Relaxed structures: Ta2Mo

In Ta2Mo, one Mo atom in 12 was replaced by Fe or W. All runs used one cell of 36 atoms, in which the atoms and the lattice relaxed.

Ta2Mo (C2/m), relaxed in r2SCAN:
{"group": "C2/m", "cell": {"a": 9.842, "b": 4.53, "c": 5.612, "beta": 124.71}, "sites": [["Mo", "4i", 0.163, 0.5, 0.2421], ["Ta", "4i", 0.0127, 0, 0.2639], ["Ta", "4i", 0.1736, 0.5, 0.7513]]}

Ta2Mo (C2/m), relaxed in PBEsol:
{"group": "C2/m", "cell": {"a": 9.746, "b": 4.515, "c": 5.57, "beta": 124.75}, "sites": [["Mo", "4i", 0.1634, 0.5, 0.2431], ["Ta", "4i", 0.0111, 0, 0.262], ["Ta", "4i", 0.1727, 0.5, 0.7515]]}

Ta2Mo (C2/m), relaxed in HSE06:
{"group": "C2/m", "cell": {"a": 9.858, "b": 4.501, "c": 5.621, "beta": 124.63}, "sites": [["Mo", "4i", 0.1627, 0.5, 0.2416], ["Ta", "4i", 0.015, 0, 0.2664], ["Ta", "4i", 0.1747, 0.5, 0.7507]]}

Ta2Mo (C2/m), relaxed in HISS:
{"group": "C2/m", "cell": {"a": 9.868, "b": 4.478, "c": 5.673, "beta": 125.0}, "sites": [["Mo", "4i", 0.1621, 0.5, 0.0843], ["Ta", "4i", 0.017, 0, 0.765], ["Ta", "4i", 0.1752, 0.5, 0.6008]]}

Fe substituting for Mo in Ta2Mo (C2/m), 1 in 12, relaxed in r2SCAN:
36
Lattice="1.7248 6.7929 4.6046 1.7248 -6.7929 4.6046 9.799 0 0.0604" pbc="T T T"
Ta 2.401 0 1.177
Mo 5.732 0 1.152
Ta 9.103 0 1.292
Ta 7.346 -4.537 3.42
Ta 2.414 -2.228 3.403
Ta 7.347 0 3.428
Ta 2.414 2.228 3.403
Ta 7.346 4.537 3.42
Ta 4.21 -4.527 3.491
Mo 10.696 -4.528 3.548
Mo 5.795 -2.265 3.518
Ta 9.122 -2.248 3.5
Ta 4.198 0 3.485
Fe 10.668 0 3.515
Ta 9.122 2.248 3.5
Mo 5.795 2.265 3.518
Ta 4.21 4.527 3.491
Mo 10.696 4.528 3.548
Mo 2.554 -4.529 5.737
Mo 7.461 -2.259 5.747
Mo 2.551 0 5.724
Ta 9.06 0 5.749
Mo 7.461 2.259 5.747
Mo 2.554 4.529 5.737
Ta 5.904 -4.532 5.848
Ta 9.041 -4.524 5.785
Ta 4.134 -2.266 5.771
Ta 5.911 0 5.839
Ta 4.134 2.266 5.771
Ta 5.904 4.532 5.848
Ta 9.041 4.524 5.785
Ta 10.805 -2.249 5.856
Ta 10.805 2.249 5.856
Ta 4.175 0 8.02
Mo 7.524 0 8.12
Ta 10.842 0 8.107

Fe substituting for Mo in Ta2Mo (C2/m), 1 in 12, relaxed in PBEsol:
36
Lattice="1.695 6.7523 4.5715 1.695 -6.7523 4.5715 9.7125 0 0.029" pbc="T T T"
Mo 5.679 0 1.132
Ta 2.385 0 1.159
Ta 9.011 0 1.246
Ta 7.28 -4.509 3.387
Ta 2.391 -2.216 3.382
Ta 7.279 0 3.393
Ta 2.391 2.216 3.382
Ta 7.28 4.509 3.387
Ta 4.153 -4.5 3.455
Mo 10.589 -4.501 3.488
Mo 5.732 -2.251 3.473
Ta 9.022 -2.232 3.453
Ta 4.14 0 3.452
Fe 10.565 0 3.461
Ta 9.022 2.232 3.453
Mo 5.732 2.251 3.473
Ta 4.153 4.5 3.455
Mo 10.589 4.501 3.488
Mo 2.514 -4.501 5.697
Ta 8.952 -4.497 5.722
Ta 4.088 -2.254 5.72
Mo 7.377 -2.246 5.695
Mo 2.511 0 5.686
Ta 8.969 0 5.689
Mo 7.377 2.246 5.695
Ta 4.088 2.254 5.72
Mo 2.514 4.501 5.697
Ta 8.952 4.497 5.722
Ta 5.825 -4.505 5.784
Ta 10.683 -2.238 5.78
Ta 5.831 0 5.776
Ta 10.683 2.238 5.78
Ta 5.825 4.505 5.784
Ta 4.121 0 7.964
Mo 7.431 0 8.042
Ta 10.711 0 8.027

Fe substituting for Mo in Ta2Mo (C2/m), 1 in 12, relaxed in HSE06:
36
Lattice="1.7514 6.7724 4.6155 1.7514 -6.7724 4.6155 9.8111 0 0.1126" pbc="T T T"
Ta 2.404 0 1.192
Mo 5.746 0 1.179
Ta 9.136 0 1.356
Ta 2.417 -2.22 3.406
Ta 2.417 2.22 3.406
Ta 4.249 -4.515 3.513
Ta 7.357 -4.527 3.45
Ta 9.162 -2.248 3.548
Ta 4.239 0 3.505
Ta 7.358 0 3.461
Ta 9.162 2.248 3.548
Ta 4.249 4.515 3.513
Ta 7.357 4.527 3.45
Mo 10.729 -4.516 3.609
Mo 5.822 -2.26 3.554
Fe 10.696 0 3.567
Mo 5.822 2.26 3.554
Mo 10.729 4.516 3.609
Mo 2.583 0 5.737
Mo 2.588 -4.514 5.751
Ta 9.07 -4.512 5.836
Ta 4.157 -2.258 5.8
Mo 7.499 -2.252 5.784
Ta 9.09 0 5.794
Ta 4.157 2.258 5.8
Mo 7.499 2.252 5.784
Mo 2.588 4.514 5.751
Ta 9.07 4.512 5.836
Ta 5.957 -4.518 5.894
Ta 10.861 -2.241 5.925
Ta 5.963 0 5.885
Ta 10.861 2.241 5.925
Ta 5.957 4.518 5.894
Ta 4.209 0 8.039
Mo 7.578 0 8.166
Ta 10.913 0 8.166

W substituting for Mo in Ta2Mo (C2/m), 1 in 12, relaxed in r2SCAN:
36
Lattice="1.7112 6.8006 4.6161 1.7112 -6.8006 4.6161 9.8393 0 0.0167" pbc="T T T"
Ta 2.417 0 1.147
Mo 5.747 0 1.129
Ta 9.117 0 1.232
Ta 7.352 -4.535 3.406
Ta 2.439 -2.276 3.4
Ta 7.36 0 3.407
Ta 2.439 2.276 3.4
Ta 7.352 4.535 3.406
Ta 4.217 -4.536 3.473
Mo 10.723 -4.536 3.514
Mo 5.804 -2.266 3.507
Ta 9.133 -2.273 3.482
Ta 4.209 0 3.473
W 10.728 0 3.525
Mo 5.804 2.266 3.507
Ta 9.133 2.273 3.482
Ta 4.217 4.536 3.473
Mo 10.723 4.536 3.514
Mo 2.539 -4.538 5.74
Mo 7.456 -2.268 5.742
Mo 2.537 0 5.733
Mo 7.456 2.268 5.742
Mo 2.539 4.538 5.74
Ta 5.911 -4.534 5.841
Ta 9.044 -4.533 5.776
Ta 4.125 -2.268 5.767
Ta 10.829 -2.264 5.844
Ta 5.908 0 5.837
Ta 9.04 0 5.782
Ta 4.125 2.268 5.767
Ta 10.829 2.264 5.844
Ta 5.911 4.534 5.841
Ta 9.044 4.533 5.776
Ta 4.144 0 8.014
Mo 7.514 0 8.121
Ta 10.847 0 8.097

W substituting for Mo in Ta2Mo (C2/m), 1 in 12, relaxed in PBEsol:
36
Lattice="1.69 6.7748 4.5791 1.69 -6.7748 4.5791 9.7457 0 0.006" pbc="T T T"
Ta 2.403 0 1.135
Mo 5.691 0 1.118
Ta 9.019 0 1.203
Ta 4.164 -4.519 3.443
Ta 7.288 -4.518 3.381
Ta 2.421 -2.267 3.38
Ta 9.033 -2.265 3.447
Ta 4.157 0 3.443
Ta 7.295 0 3.382
Ta 2.421 2.267 3.38
Ta 9.033 2.265 3.447
Ta 4.164 4.519 3.443
Ta 7.288 4.518 3.381
Mo 10.617 -4.519 3.471
Mo 5.744 -2.257 3.469
W 10.621 0 3.481
Mo 5.744 2.257 3.469
Mo 10.617 4.519 3.471
Mo 2.509 -4.52 5.697
Ta 8.961 -4.517 5.722
Ta 4.089 -2.259 5.718
Mo 7.38 -2.259 5.695
Mo 2.507 0 5.692
Ta 8.957 0 5.727
Ta 4.089 2.259 5.718
Mo 7.38 2.259 5.695
Mo 2.509 4.52 5.697
Ta 8.961 4.517 5.722
Ta 5.839 -4.517 5.781
Ta 10.71 -2.256 5.779
Ta 5.836 0 5.778
Ta 10.71 2.256 5.779
Ta 5.839 4.517 5.781
Ta 4.105 0 7.958
Mo 7.433 0 8.047
Ta 10.725 0 8.024

W substituting for Mo in Ta2Mo (C2/m), 1 in 12, relaxed in HSE06:
36
Lattice="1.7191 6.7549 4.6312 1.7191 -6.7549 4.6312 9.8588 0 0.0263" pbc="T T T"
Mo 5.758 0 1.136
Ta 2.411 0 1.152
Ta 9.15 0 1.255
Ta 7.355 -4.504 3.412
Ta 2.435 -2.264 3.401
Ta 7.364 0 3.414
Ta 2.435 2.264 3.401
Ta 7.355 4.504 3.412
Ta 4.241 -4.506 3.484
Mo 10.749 -4.505 3.538
Mo 5.82 -2.25 3.525
Ta 9.166 -2.261 3.499
Ta 4.233 0 3.483
W 10.755 0 3.55
Mo 5.82 2.25 3.525
Ta 9.166 2.261 3.499
Ta 4.241 4.506 3.484
Mo 10.749 4.505 3.538
Mo 2.549 -4.508 5.757
Ta 9.054 -4.503 5.806
Ta 4.126 -2.253 5.79
Mo 7.475 -2.254 5.764
Mo 2.547 0 5.75
Ta 9.049 0 5.814
Ta 4.126 2.253 5.79
Mo 7.475 2.254 5.764
Mo 2.549 4.508 5.757
Ta 9.054 4.503 5.806
Ta 5.943 -4.504 5.874
Ta 10.872 -2.249 5.881
Ta 5.94 0 5.87
Ta 10.872 2.249 5.881
Ta 5.943 4.504 5.874
Ta 4.144 0 8.029
Ta 10.889 0 8.129
Mo 7.537 0 8.154

W substituting for Mo in Ta2Mo (C2/m), 1 in 12, relaxed in HISS:
36
Lattice="1.6926 6.7161 4.6365 1.6926 -6.7161 4.6365 9.8839 0 -0.0394" pbc="T T T"
Ta 2.4 0 1.147
Mo 5.765 0 1.093
Ta 9.176 0 1.21
Ta 7.339 -4.48 3.361
Ta 2.409 -2.254 3.387
Ta 9.174 -2.251 3.443
Ta 7.349 0 3.365
Ta 2.409 2.254 3.387
Ta 9.174 2.251 3.443
Ta 7.339 4.48 3.361
Ta 4.237 -4.482 3.465
Mo 10.753 -4.479 3.486
Mo 5.812 -2.237 3.506
Ta 4.227 0 3.464
W 10.761 0 3.5
Mo 5.812 2.237 3.506
Ta 4.237 4.482 3.465
Mo 10.753 4.479 3.486
Mo 7.455 -2.241 5.726
Mo 2.516 0 5.747
Mo 7.455 2.241 5.726
Mo 2.517 -4.482 5.754
Ta 9.03 -4.477 5.771
Ta 4.09 -2.24 5.789
Ta 10.871 -2.234 5.839
Ta 9.026 0 5.779
Ta 4.09 2.24 5.789
Ta 10.871 2.234 5.839
Mo 2.517 4.482 5.754
Ta 9.03 4.477 5.771
Ta 5.93 -4.479 5.869
Ta 5.927 0 5.865
Ta 5.93 4.479 5.869
Ta 4.09 0 8.019
Mo 7.502 0 8.141
Ta 10.872 0 8.08
